Relaxed structures: AuCu2

Superlattices of AuCu2 and AgCu2 were built with (001) interfaces. Each has n planes of Au and then n of Ag, and n was varied. Each stands free: its atoms and lattice relaxed, so the two kinds of layer share one in-plane lattice. The two pure crystals are given unstrained, in the same structure.

AuCu2 (Cmcm), relaxed in r2SCAN (VASP):
{"group": "Cmcm", "cell": {"a": 3.652, "b": 11.619, "c": 3.845}, "sites": [["Au", "4c", 0, 0.4104, 0.75], ["Cu", "4c", 0, 0.0898, 0.75], ["Cu", "4c", 0, 0.2524, 0.25]]}

AuCu2 (Cmcm), relaxed in PBEsol (GPAW):
{"group": "Cmcm", "cell": {"a": 3.641, "b": 11.577, "c": 3.845}, "sites": [["Au", "4c", 0, 0.4108, 0.75], ["Cu", "4c", 0, 0.0894, 0.75], ["Cu", "4c", 0, 0.2525, 0.25]]}

AgAuCu4 (Amm2), 1 + 1 superlattice, relaxed in PBEsol (GPAW):
{"group": "Amm2", "cell": {"a": 3.832, "b": 3.649, "c": 11.48}, "sites": [["Ag", "2b", 0.5, 0, 0.4117], ["Au", "2a", 0, 0, 0.5875], ["Cu", "2a", 0, 0, 0.2524], ["Cu", "2a", 0, 0, 0.9099], ["Cu", "2b", 0.5, 0, 0.0901], ["Cu", "2b", 0.5, 0, 0.7484]]}

AgAuCu4 (C2/m), 2 + 2 superlattice, relaxed in PBEsol (GPAW):
{"group": "C2/m", "cell": {"a": 11.492, "b": 3.668, "c": 7.618, "beta": 90.03}, "sites": [["Ag", "4i", 0.0873, 0.5, 0.376], ["Au", "4i", 0.0889, 0.5, 0.8738], ["Cu", "4i", 0.0891, 0, 0.1259], ["Cu", "4i", 0.091, 0, 0.6241], ["Cu", "4i", 0.2476, 0.5, 0.1258], ["Cu", "4i", 0.2491, 0.5, 0.6243]]}

AgCu2 (Cmcm), relaxed in r2SCAN (VASP):
{"group": "Cmcm", "cell": {"a": 3.671, "b": 11.491, "c": 3.831}, "sites": [["Ag", "4c", 0, 0.413, 0.75], ["Cu", "4c", 0, 0.092, 0.75], ["Cu", "4c", 0, 0.2516, 0.25]]}

AgCu2 (Cmcm), relaxed in PBEsol (GPAW):
{"group": "Cmcm", "cell": {"a": 3.658, "b": 11.421, "c": 3.808}, "sites": [["Ag", "4c", 0, 0.4131, 0.75], ["Cu", "4c", 0, 0.0909, 0.75], ["Cu", "4c", 0, 0.2514, 0.25]]}
